In5GaPAs5 (P3m1)

The starting structure is that of InAs (F-43m), with 1/6 of the As replaced by P and 1/6 of the In replaced by Ga in one ordered arrangement.

Method
VASP relaxed the cell in PBEsol, with PBE PAW potentials (P, Ga_d, As, In_d), a 450 eV cutoff, Gaussian smearing of 0.02 eV. That geometry also served for the hybrid HSE03 (VASP). A copy was also relaxed with the machine-learned potential PET-OMat-S+D3(BJ).

Computing times, on virtual CPUs of a shared server
Method | k-points | One run
PBEsol (VASP) | 7×7×1 | 2.5 min on 1 CPU
TPSS (VASP) | 7×7×1 | 24 min on 1 CPU
HSE03 (VASP) | 4×4×1 | 5.9 min on 4 CPUs
PET-OMat-S+D3(BJ) | n/a | under 1 s on 1 CPU
One run is the wall time to compute the 12-atom cell from scratch, at fixed geometry with those k-points, plus any analysis of its bands, orbitals and charges, which differs between methods.

The formation energy's elemental references include orthorhombic P.

Structure
The crystal is trigonal (P3m1). Its primitive cell in POSCAR format:
In5GaPAs5
1.0
-2.1165 3.6658 0
-2.1165 -3.6658 0
0 0 20.7698
P Ga As In
1 1 5 5
Direct
0.6667 0.3333 0.338
0.3333 0.6667 0.5392
0 0 0.9996
0.3333 0.6667 0.1708
0 0 0.5045
0.3333 0.6667 0.6574
0.6667 0.3333 0.8284
0.3333 0.6667 0.0444
0.6667 0.3333 0.2155
0 0 0.3772
0.6667 0.3333 0.7018
0 0 0.873

Ga has 4 As at 2.46 to 2.55 Å.

Properties
Property | Method and value
Band gap (eV) | PBEsol gives 0.00, HSE03 gives 0.31
Formation energy (eV/atom) | PBEsol gives −0.199, PET-OMat-S+D3(BJ) gives −0.174
Volume per atom (Å³) | PBEsol gives 26.86, PET-OMat-S+D3(BJ) gives 27.15
Bulk modulus (GPa) | PET-OMat-S+D3(BJ) gives 56

It has no band gap in PBEsol. The tight-binding model GFN1-xTB has no result, as it failed a test of convergence.

Stability
At 0 K, PET-OMat-S+D3(BJ) finds no imaginary vibration in a supercell of 48 atoms.